Relaxed structures: IrRh4Al5

One point defect at a time was put into IrRh4Al5: Al vacancy (next to 8 Rh); Rh vacancy; Ir-on-Rh antisite. The perfect cell has 30 atoms. Its lattice was held, and the atoms relaxed.

A neutral Al vacancy (next to 8 Rh) in IrRh4Al5 (P4/m), 30-atom cell, relaxed in PBEsol (VASP):
{"group": "P4/m", "cell": {"a": 6.654, "c": 8.93}, "sites": [["Al", "2h", 0.5, 0.5, 0.3263], ["Al", "4j", 0.1056, 0.6946, 0], ["Al", "8l", 0.0977, 0.6972, 0.3304], ["Ir", "1b", 0, 0, 0.5], ["Ir", "2g", 0, 0, 0.165], ["Rh", "4k", 0.2021, 0.3997, 0.5], ["Rh", "8l", 0.2008, 0.3987, 0.1663]]}

A neutral Rh vacancy in IrRh4Al5 (P4/m), 30-atom cell, relaxed in PBEsol (VASP):
29
Lattice="6.6536 0 0 0 6.6536 0 0 0 8.9303" pbc="T T T"
Al 2.007 0.667 0.003
Al 5.972 2.082 0.06
Al 3.407 3.344 0.067
Al 0.584 4.633 0.069
Al 4.666 5.902 0.069
Ir 6.645 0.049 1.488
Rh 3.994 1.279 1.488
Rh 1.393 2.666 1.488
Rh 2.608 5.319 1.488
Al 5.972 2.082 2.916
Al 3.407 3.344 2.91
Al 0.584 4.633 2.907
Al 4.666 5.902 2.908
Al 2.007 0.667 2.974
Ir 6.646 0.006 4.451
Rh 3.999 1.33 4.451
Rh 1.339 2.669 4.453
Rh 5.32 3.993 4.476
Rh 2.656 5.313 4.45
Al 2.003 0.666 5.954
Al 5.998 2.003 5.954
Al 3.324 3.317 5.954
Al 0.669 4.661 5.954
Al 4.638 5.991 5.954
Rh 5.32 3.993 7.431
Ir 6.646 0.006 7.456
Rh 3.999 1.33 7.456
Rh 1.339 2.669 7.454
Rh 2.656 5.313 7.457

A neutral Ir-on-Rh antisite in IrRh4Al5 (P4/m), 30-atom cell, relaxed in PBEsol (VASP):
30
Lattice="6.6536 0 0 0 6.6536 0 0 0 8.9303" pbc="T T T"
Rh 3.993 1.339 1.488
Rh 1.329 2.655 1.488
Ir 5.319 3.996 1.488
Rh 2.663 5.321 1.488
Ir 0.003 6.649 1.488
Al 2.008 0.666 2.978
Al 5.988 2.003 2.981
Al 3.321 3.326 2.982
Al 0.673 4.645 2.982
Al 4.644 5.994 2.982
Ir 0 0 4.466
Rh 3.995 1.334 4.467
Rh 1.335 2.657 4.467
Rh 5.319 3.996 4.468
Rh 2.657 5.32 4.466
Al 2.009 0.666 5.954
Al 5.987 2.008 5.954
Al 3.326 3.327 5.954
Al 0.667 4.645 5.954
Al 4.645 5.988 5.954
Ir 0 0 7.441
Rh 3.995 1.334 7.44
Rh 1.335 2.657 7.44
Rh 5.319 3.996 7.439
Rh 2.657 5.32 7.441
Al 2.008 0.666 8.929
Al 5.988 2.003 8.926
Al 3.321 3.326 8.925
Al 0.673 4.645 8.925
Al 4.644 5.994 8.925
